Relaxed structures: VMnB2

Films of VMnB2 with (010) faces were cut to different thicknesses. Each has the bulk's composition, and bare surfaces. Indices refer to the conventional cell of the ordered crystal (Amm2). The in-plane lattice was held at the bulk's, and all atoms relaxed.

The (010) surface of VMnB2 (Amm2), 9.0 Å film, spin-polarized, relaxed in PBEsol (VASP):
24
Lattice="7.7333 0 0 0 2.9234 0 0 0 20.4683" pbc="T T F"
Mn 4.983 0 6.574
B 7.404 0 6.574
B 0.524 1.462 6.584
V 2.69 1.462 6.594
V 6.606 1.462 7.946
B 3.346 0 7.999
B 4.362 1.462 7.989
Mn 1.132 0 8.105
Mn 4.956 0 9.508
B 7.206 0 9.476
B 0.477 1.462 9.498
V 2.714 1.462 9.502
Mn 1.089 0 10.96
B 3.34 0 10.992
B 4.344 1.462 10.97
V 6.581 1.462 10.966
Mn 4.999 0 12.363
B 7.213 0 12.469
B 0.495 1.462 12.48
V 2.74 1.462 12.522
Mn 1.116 0 13.895
B 3.537 0 13.895
B 4.39 1.462 13.884
V 6.557 1.462 13.874
